Orthorhombic PbMgF4 from first principles

This crystal was derived from BaMgF4 (Cmcm) by replacing Ba by Pb.

How was it computed?
VASP relaxed the cell in r2SCAN, with PBE PAW potentials (F, Mg, Pb_d), a 520 eV cutoff, Gaussian smearing of 0.02 eV. That geometry also served for the hybrid HSE06 (VASP). A copy was also relaxed with PBEsol (GPAW).

Computing times, on virtual CPUs of a shared Intel Xeon server
Method | k-points | One run
r2SCAN (VASP) | 6×6×4 | not given
r2SCAN (GPAW) | 6×6×4 | 6.9 min on 8 CPUs
PBEsol (GPAW) | 6×6×4 | 3.2 min on 4 CPUs
MS-B86bl (VASP) | 6×6×4 | not given
GLLB-SC (GPAW) | 6×6×4 | 2.4 min on 4 CPUs
B1WC (VASP) | 3×3×2 | not given
HSE06 (VASP) | 3×3×2 | not given
HSE06+BSE (VASP) | 5×5×4 | not given
One run is the wall time to compute the 12-atom cell from scratch, at fixed geometry with those k-points, plus any analysis of its bands, orbitals and charges, which differs between methods. The time of a method with +BSE in its name includes its semilocal bands and screening, but not the run whose gap it borrows.

A machine-learned potential finds that this structure, once disturbed, distorts and gains at least 21 meV per atom. Spin-orbit coupling is left out of the properties listed below, though the crystal holds Pb.

Where are the atoms?
The crystal is orthorhombic (Cmcm). Its primitive cell in POSCAR format:
PbMgF4
1.0
2.0208 -7.1643 0
2.0208 7.1643 0
0 0 5.5608
F Mg Pb
8 2 2
Direct
0 0 0.5
0 0 0
0.3989 0.6011 0.75
0.6011 0.3989 0.25
0.8081 0.1919 0.5074
0.1919 0.8081 0.4926
0.1919 0.8081 0.0074
0.8081 0.1919 0.9926
0.9099 0.0901 0.75
0.0901 0.9099 0.25
0.6599 0.3401 0.75
0.3401 0.6599 0.25

What does the calculation predict?
Method | Band gap (eV) | Formation energy (eV/atom) | Volume per atom (Å³) | Harmonic-mean electron mass (m_e)
r2SCAN | 5.68 | −3.213 | 13.42 | 0.752
HSE06 | 6.61 | n/a | n/a | n/a
PBEsol | 4.96 | −2.891 | 13.61 | 0.743

In r2SCAN the gap is nearly direct; the valence edge is mainly F p and Pb s; the conduction edge is mainly Pb p. Local-orbital vdW-DF2 in the program SIESTA disagrees on the volume per atom, giving 14.67 Å³. GLLB-SC in the program GPAW disagrees on the band gap, giving 8.40 eV. Excitons were added by the Bethe-Salpeter equation (HSE06+BSE, in VASP), on PBEsol bands moved rigidly to the gap of HSE06. In tests, such excitons' binding energies lay up to 35% above those of published calculations. The ions are held still. In a polar crystal their screening weakens the real binding, at times severalfold if it is well under 1 eV. The equation's k-mesh and limited bands can put its refractive index 5% off, or 10% near the absorption edge. HSE06's gap is often 1 to 3 eV too narrow in a wide-gap crystal, and about 1 eV in a thin film, which puts the excitons too low by as much, and an index up to 15% too high. In HSE06+BSE, the lowest direct exciton's binding energy is 0.87 eV, the lowest bright exciton's energy is 5.74 eV and the mean refractive index at 589 nm is 1.82. The binding energy counts from the smallest direct gap, and that exciton is bright.

What is known of its stability?
At 0 K, PBEsol finds it unstable against strain.